In3AlP3Sb (Amm2)

The starting structure is that of InP (Fm-3m), with 1/4 of the P replaced by Sb and 1/4 of the In replaced by Al in one ordered arrangement.

Structure relaxed by PBE in the program VASP. Also run on that structure: LAK (VASP). Relaxed separately: the machine-learned potential PET-OMat-S.

Computing times, on virtual CPUs of a shared server
Method | k-points | One run
PBE (VASP) | 10×6×6 | 4 min on 1 CPU
LAK (VASP) | 10×6×6 | 4.4 min on 4 CPUs
PET-OMat-S | n/a | under 1 s on 1 CPU
One run is the wall time to compute the 8-atom cell from scratch, at fixed geometry with those k-points, plus any analysis of its bands, orbitals and charges, which differs between methods.

A machine-learned potential finds that this structure, once disturbed, distorts and gains at least 9 meV per atom. The density of states is a broadened average over interpolated bands, and can be 20% or more from the value at the Fermi level itself. The formation energy's elemental references include orthorhombic P.

Property | Method and value
Formation energy (eV/atom) | PBE gives −0.010, PET-OMat-S gives −0.007
Volume per atom (Å³) | PBE gives 22.05, PET-OMat-S gives 22.06
Density of states at E_F (states/eV per atom) | PBE gives 0.43, LAK gives 0.36

It has no band gap in PBE. The tight-binding model GFN1-xTB has no result, as it failed a test of convergence.

At 0 K, PET-OMat-S finds it unstable, with imaginary vibration at the zone centre (down to 41i cm⁻¹).

data_In3AlP3Sb
_symmetry_space_group_name_H-M 'Amm2'
_symmetry_Int_Tables_number 38
_cell_length_a 3.892
_cell_length_b 11.118
_cell_length_c 8.153
_cell_angle_alpha 90
_cell_angle_beta 90
_cell_angle_gamma 90
loop_
_atom_site_label
_atom_site_fract_x
_atom_site_fract_y
_atom_site_fract_z
Al1 0.5 0 0.5523
P1 0 0 0.7528
P2 0.5 0.2237 0.4858
In1 0 0.2588 0.2195
In2 0.5 0 0.9965
Sb1 0 0 0.2879